Relaxed structures: AgIn2

In AgIn2, every In atom was replaced by Ga, Sn, Au or Bi. Each began in the structure of AgIn2, and the atoms and the lattice relaxed within its symmetry.

AgIn2 (I4/mmm), unstable to distortion according to a learned potential, relaxed in PBEsol (GPAW):
{"group": "I4/mmm", "cell": {"a": 3.15, "c": 13.026}, "sites": [["Ag", "2a", 0, 0, 0], ["In", "4e", 0, 0, 0.3469]]}

AgGa2 (I4/mmm), unstable to distortion according to a learned potential, relaxed in PBEsol (GPAW):
{"group": "I4/mmm", "cell": {"a": 2.902, "c": 12.155}, "sites": [["Ag", "2a", 0, 0, 0], ["Ga", "4e", 0, 0, 0.3359]]}

AgSn2 (I4/mmm), relaxed in PBEsol (GPAW):
{"group": "I4/mmm", "cell": {"a": 3.217, "c": 13.135}, "sites": [["Ag", "2a", 0, 0, 0], ["Sn", "4e", 0, 0, 0.3499]]}

AgAu2 (I4/mmm), relaxed in PBEsol (GPAW):
{"group": "I4/mmm", "cell": {"a": 2.886, "c": 12.265}, "sites": [["Ag", "2a", 0, 0, 0], ["Au", "4e", 0, 0, 0.3348]]}

AgBi2 (I4/mmm), held on the lattice of AgIn2, relaxed in PBEsol (GPAW):
{"group": "I4/mmm", "cell": {"a": 3.151, "c": 13.025}, "sites": [["Ag", "2a", 0, 0, 0], ["Bi", "4e", 0, 0, 0.3487]]}
